Mn2FeZn3 (P4/mmm)

Mn2FeZn3 was modelled from Mn2FeAl3 (P4/mmm) by replacing Al by Zn.

VASP relaxed the cell in PBEsol, with PBE PAW potentials (Mn_pv, Fe, Zn), a 500 eV cutoff, Gaussian smearing of 0.1 eV. A copy was also relaxed with the machine-learned potential SevenNet-l3i5.

Computing times, on virtual CPUs of a shared AMD EPYC server
Method | k-points | One run
PBEsol (VASP) | 10×10×2 | not given
SevenNet-l3i5 | n/a | under 1 s on 1 CPU
PBEsol+DMFT (w2dynamics) | 14×14×2 | 9.8 min on 16 CPUs
One run is the wall time to compute the 12-atom cell from scratch, at fixed geometry with those k-points, plus any analysis of its bands, orbitals and charges, which differs between methods. DMFT's k-points and times are for primitive cells, which can have fewer atoms, and one run covers its bands and all the iterations of its loop.

The cell's proportions changed by 30% as it relaxed. The formation energy's elemental references include antiferromagnetic fcc Mn. The density of states is a broadened average over interpolated bands, and can be 20% or more from the value at the Fermi level itself. Bulk Mn2FeZn3 was computed with one antiparallel order, which can lower its symmetry. At its relaxed geometry under PBEsol, the parallel order ends about 35 meV per magnetic atom lower, so the moment, gap and stability given are not the ground state's.

{"space_group": "P4/mmm (No. 123)", "abc_angstrom": [2.628, 2.628, 21.739], "angles": [90, 90, 90], "sites": [["Zn", "1c", 0.5, 0.5, 0], ["Zn", "2h", 0.5, 0.5, 0.1673], ["Mn", "2g", 0, 0, 0.0838], ["Fe", "2g", 0, 0, 0.2492], ["Zn", "1d", 0.5, 0.5, 0.5], ["Zn", "2h", 0.5, 0.5, 0.3321], ["Mn", "2g", 0, 0, 0.4166]]}

Property | PBEsol | SevenNet-l3i5
Formation energy (eV/atom) | 0.077 | 0.035
Spin moment per atom (μB) | 0.38 | n/a
Volume per atom (Å³) | 12.51 | 13.44
Bulk modulus (GPa) | n/a | 108
Density of states within 0.4 eV of E_F (states/eV per atom) | 0.80 | n/a

It has no band gap in PBEsol, and the states at the Fermi level are mainly Mn d and Fe d. Dynamical mean-field theory (PBEsol+DMFT in w2dynamics; U = 6.6 eV and J = 0.82 eV on Fe d; U = 6 eV and J = 0.76 eV on Mn d) describes the paramagnet at 600 K. Such results depend on U and J. The paramagnet is a bad metal, in which d electrons of Mn and Fe scatter too strongly to form quasiparticles, so it has no mass enhancement. It has unscreened d moments of up to 2.9 μB.

At 0 K, SevenNet-l3i5 finds no imaginary vibration at the zone centre. In PBEsol it is unstable against its elements.